Relaxed structures: TiPdSi2

Biaxial strain was applied to TiPdSi2 in the (001) plane. Positive strain is tensile. Indices refer to the conventional cell of the ordered crystal (Pmc21). The atoms and the rest of the lattice relaxed, so that the only stress is the imposed one.

TiPdSi2 (Pmc21), -1.5% biaxial strain in the (001) plane, relaxed in PBEsol (VASP):
{"group": "Pmc2_1", "cell": {"a": 3.675, "b": 4.686, "c": 6.664}, "sites": [["Pd", "2a", 0, 0.1178, 0.6784], ["Si", "2a", 0, 0.4006, 0.0481], ["Si", "2b", 0.5, 0.0904, 0.9512], ["Ti", "2b", 0.5, 0.3948, 0.3223]]}

TiPdSi2 (Pmc21), +1.5% biaxial strain in the (001) plane, relaxed in PBEsol (VASP):
{"group": "Pmc2_1", "cell": {"a": 3.787, "b": 4.829, "c": 6.392}, "sites": [["Pd", "2a", 0, 0.1246, 0.6763], ["Si", "2a", 0, 0.3957, 0.0485], ["Si", "2b", 0.5, 0.092, 0.9484], ["Ti", "2b", 0.5, 0.3937, 0.3268]]}

TiPdSi2 (Pmc21), +3% biaxial strain in the (001) plane, relaxed in PBEsol (VASP):
{"group": "Pmc2_1", "cell": {"a": 3.843, "b": 4.9, "c": 6.27}, "sites": [["Pd", "2a", 0, 0.1263, 0.6759], ["Si", "2a", 0, 0.3948, 0.0486], ["Si", "2b", 0.5, 0.0914, 0.9475], ["Ti", "2b", 0.5, 0.3947, 0.3281]]}

TiPdSi2 (Pmc21), +3% biaxial strain in the (001) plane, other dimensions held, relaxed in PBEsol (VASP):
{"group": "Pmc2_1", "cell": {"a": 3.843, "b": 4.9, "c": 6.52}, "sites": [["Pd", "2a", 0, 0.125, 0.6763], ["Si", "2a", 0, 0.395, 0.0494], ["Si", "2b", 0.5, 0.0918, 0.9466], ["Ti", "2b", 0.5, 0.395, 0.3277]]}
